Relaxed structures: Ti7Nb2

In Ti7Nb2, every Ti atom was replaced by Zr or Hf. Each began in the structure of Ti7Nb2, and the atoms and the lattice relaxed within its symmetry.

Zr7Nb2 (P-6m2), held on the lattice of Ti7Nb2, relaxed in PBE (GPAW):
{"group": "P-6m2", "cell": {"a": 4.638, "c": 8.406}, "sites": [["Nb", "2g", 0, 0, 0.1621], ["Zr", "1b", 0, 0, 0.5], ["Zr", "1d", "1/3", "2/3", 0.5], ["Zr", "1e", "2/3", "1/3", 0], ["Zr", "2h", "1/3", "2/3", 0.1666], ["Zr", "2i", "2/3", "1/3", 0.3308]]}
